Relaxed structures: Zr5Ru3

A uniaxial stress strained Zr5Ru3 along [110]. Positive strain is tensile. The atoms and the rest of the lattice relaxed, so that the only stress is the imposed one.

Zr5Ru3 (P4/mmm), relaxed in r2SCAN+SOC (our DFT code):
{"group": "P4/mmm", "cell": {"a": 3.28, "c": 13.834}, "sites": [["Ru", "1b", 0, 0, 0.5], ["Ru", "2h", 0.5, 0.5, 0.1169], ["Zr", "1a", 0, 0, 0], ["Zr", "2g", 0, 0, 0.2341], ["Zr", "2h", 0.5, 0.5, 0.3834]]}

Zr5Ru3 (P4/mmm), relaxed in r2SCAN-L (VASP):
{"group": "P4/mmm", "cell": {"a": 3.29, "c": 13.875}, "sites": [["Ru", "1b", 0, 0, 0.5], ["Ru", "2h", 0.5, 0.5, 0.1169], ["Zr", "1a", 0, 0, 0], ["Zr", "2g", 0, 0, 0.2342], ["Zr", "2h", 0.5, 0.5, 0.3832]]}

Zr5Ru3 (P4/mmm), -0.75% uniaxial strain along [110], relaxed in r2SCAN (our DFT code):
{"group": "Cmmm", "cell": {"a": 4.603, "b": 4.655, "c": 13.855}, "sites": [["Ru", "2d", 0, 0, 0.5], ["Ru", "4l", 0, 0.5, 0.1168], ["Zr", "2a", 0, 0, 0], ["Zr", "4k", 0, 0, 0.234], ["Zr", "4l", 0, 0.5, 0.3834]]}

Zr5Ru3 (P4/mmm), -0.75% uniaxial strain along [110], relaxed in PBEsol (our DFT code):
{"group": "Cmmm", "cell": {"a": 4.567, "b": 4.619, "c": 13.661}, "sites": [["Ru", "2d", 0, 0, 0.5], ["Ru", "4l", 0, 0.5, 0.1178], ["Zr", "2a", 0, 0, 0], ["Zr", "4k", 0, 0, 0.2347], ["Zr", "4l", 0, 0.5, 0.383]]}

Zr5Ru3 (P4/mmm), -0.75% uniaxial strain along [110], relaxed in r2SCAN+SOC (our DFT code):
{"group": "Cmmm", "cell": {"a": 4.603, "b": 4.655, "c": 13.857}, "sites": [["Ru", "2d", 0, 0, 0.5], ["Ru", "4l", 0, 0.5, 0.1168], ["Zr", "2a", 0, 0, 0], ["Zr", "4k", 0, 0, 0.234], ["Zr", "4l", 0, 0.5, 0.3834]]}

Zr5Ru3 (P4/mmm), -0.75% uniaxial strain along [110], relaxed in HSE06 (our DFT code):
{"group": "Cmmm", "cell": {"a": 4.58, "b": 4.631, "c": 13.888}, "sites": [["Ru", "2d", 0, 0, 0.5], ["Ru", "4l", 0, 0.5, 0.1159], ["Zr", "2a", 0, 0, 0], ["Zr", "4k", 0, 0, 0.2333], ["Zr", "4l", 0, 0.5, 0.3837]]}

Zr5Ru3 (P4/mmm), -1.5% uniaxial strain along [110], relaxed in r2SCAN (our DFT code):
{"group": "Cmmm", "cell": {"a": 4.568, "b": 4.672, "c": 13.88}, "sites": [["Ru", "2d", 0, 0, 0.5], ["Ru", "4l", 0, 0.5, 0.1167], ["Zr", "2a", 0, 0, 0], ["Zr", "4k", 0, 0, 0.2339], ["Zr", "4l", 0, 0.5, 0.3834]]}

Zr5Ru3 (P4/mmm), -1.5% uniaxial strain along [110], relaxed in PBEsol (our DFT code):
{"group": "Cmmm", "cell": {"a": 4.533, "b": 4.635, "c": 13.687}, "sites": [["Ru", "2d", 0, 0, 0.5], ["Ru", "4l", 0, 0.5, 0.1178], ["Zr", "2a", 0, 0, 0], ["Zr", "4k", 0, 0, 0.2347], ["Zr", "4l", 0, 0.5, 0.383]]}

Zr5Ru3 (P4/mmm), -1.5% uniaxial strain along [110], relaxed in r2SCAN+SOC (our DFT code):
{"group": "Cmmm", "cell": {"a": 4.569, "b": 4.673, "c": 13.882}, "sites": [["Ru", "2d", 0, 0, 0.5], ["Ru", "4l", 0, 0.5, 0.1167], ["Zr", "2a", 0, 0, 0], ["Zr", "4k", 0, 0, 0.2339], ["Zr", "4l", 0, 0.5, 0.3834]]}

Zr5Ru3 (P4/mmm), -1.5% uniaxial strain along [110], relaxed in HSE06 (our DFT code):
{"group": "Cmmm", "cell": {"a": 4.545, "b": 4.648, "c": 13.91}, "sites": [["Ru", "2d", 0, 0, 0.5], ["Ru", "4l", 0, 0.5, 0.1158], ["Zr", "2a", 0, 0, 0], ["Zr", "4k", 0, 0, 0.2332], ["Zr", "4l", 0, 0.5, 0.3837]]}

Zr5Ru3 (P4/mmm), -2.25% uniaxial strain along [110], relaxed in r2SCAN (our DFT code):
{"group": "Cmmm", "cell": {"a": 4.534, "b": 4.69, "c": 13.906}, "sites": [["Ru", "2d", 0, 0, 0.5], ["Ru", "4l", 0, 0.5, 0.1166], ["Zr", "2a", 0, 0, 0], ["Zr", "4k", 0, 0, 0.2339], ["Zr", "4l", 0, 0.5, 0.3835]]}

Zr5Ru3 (P4/mmm), -2.25% uniaxial strain along [110], relaxed in PBEsol (our DFT code):
{"group": "Cmmm", "cell": {"a": 4.498, "b": 4.652, "c": 13.716}, "sites": [["Ru", "2d", 0, 0, 0.5], ["Ru", "4l", 0, 0.5, 0.1177], ["Zr", "2a", 0, 0, 0], ["Zr", "4k", 0, 0, 0.2346], ["Zr", "4l", 0, 0.5, 0.3831]]}

Zr5Ru3 (P4/mmm), -2.25% uniaxial strain along [110], relaxed in LDA (VASP):
{"group": "Cmmm", "cell": {"a": 4.471, "b": 4.626, "c": 13.599}, "sites": [["Ru", "2d", 0, 0, 0.5], ["Ru", "4l", 0, 0.5, 0.1181], ["Zr", "2a", 0, 0, 0], ["Zr", "4k", 0, 0, 0.235], ["Zr", "4l", 0, 0.5, 0.3829]]}

Zr5Ru3 (P4/mmm), -2.25% uniaxial strain along [110], relaxed in r2SCAN+SOC (our DFT code):
{"group": "Cmmm", "cell": {"a": 4.534, "b": 4.69, "c": 13.908}, "sites": [["Ru", "2d", 0, 0, 0.5], ["Ru", "4l", 0, 0.5, 0.1167], ["Zr", "2a", 0, 0, 0], ["Zr", "4k", 0, 0, 0.2339], ["Zr", "4l", 0, 0.5, 0.3835]]}

Zr5Ru3 (P4/mmm), -2.25% uniaxial strain along [110], relaxed in r2SCAN-L (VASP):
{"group": "Cmmm", "cell": {"a": 4.548, "b": 4.702, "c": 13.953}, "sites": [["Ru", "2d", 0, 0, 0.5], ["Ru", "4l", 0, 0.5, 0.1166], ["Zr", "2a", 0, 0, 0], ["Zr", "4k", 0, 0, 0.2341], ["Zr", "4l", 0, 0.5, 0.3833]]}

Zr5Ru3 (P4/mmm), -2.25% uniaxial strain along [110], relaxed in HSE06 (our DFT code):
{"group": "Cmmm", "cell": {"a": 4.51, "b": 4.664, "c": 13.934}, "sites": [["Ru", "2d", 0, 0, 0.5], ["Ru", "4l", 0, 0.5, 0.1158], ["Zr", "2a", 0, 0, 0], ["Zr", "4k", 0, 0, 0.2332], ["Zr", "4l", 0, 0.5, 0.3837]]}

Zr5Ru3 (P4/mmm), -2.25% uniaxial strain along [110], other dimensions held, relaxed in r2SCAN (our DFT code):
{"group": "Cmmm", "cell": {"a": 4.534, "b": 4.638, "c": 13.833}, "sites": [["Ru", "2d", 0, 0, 0.5], ["Ru", "4l", 0, 0.5, 0.1169], ["Zr", "2a", 0, 0, 0], ["Zr", "4k", 0, 0, 0.2343], ["Zr", "4l", 0, 0.5, 0.3832]]}

Zr5Ru3 (P4/mmm), -2.25% uniaxial strain along [110], other dimensions held, relaxed in PBEsol (our DFT code):
{"group": "Cmmm", "cell": {"a": 4.498, "b": 4.602, "c": 13.637}, "sites": [["Ru", "2d", 0, 0, 0.5], ["Ru", "4l", 0, 0.5, 0.118], ["Zr", "2a", 0, 0, 0], ["Zr", "4k", 0, 0, 0.2351], ["Zr", "4l", 0, 0.5, 0.3828]]}

Zr5Ru3 (P4/mmm), -2.25% uniaxial strain along [110], other dimensions held, relaxed in r2SCAN+SOC (our DFT code):
{"group": "Cmmm", "cell": {"a": 4.534, "b": 4.638, "c": 13.834}, "sites": [["Ru", "2d", 0, 0, 0.5], ["Ru", "4l", 0, 0.5, 0.1169], ["Zr", "2a", 0, 0, 0], ["Zr", "4k", 0, 0, 0.2343], ["Zr", "4l", 0, 0.5, 0.3832]]}

Zr5Ru3 (P4/mmm), -2.25% uniaxial strain along [110], other dimensions held, relaxed in HSE06 (our DFT code):
{"group": "Cmmm", "cell": {"a": 4.51, "b": 4.614, "c": 13.867}, "sites": [["Ru", "2d", 0, 0, 0.5], ["Ru", "4l", 0, 0.5, 0.116], ["Zr", "2a", 0, 0, 0], ["Zr", "4k", 0, 0, 0.2336], ["Zr", "4l", 0, 0.5, 0.3836]]}
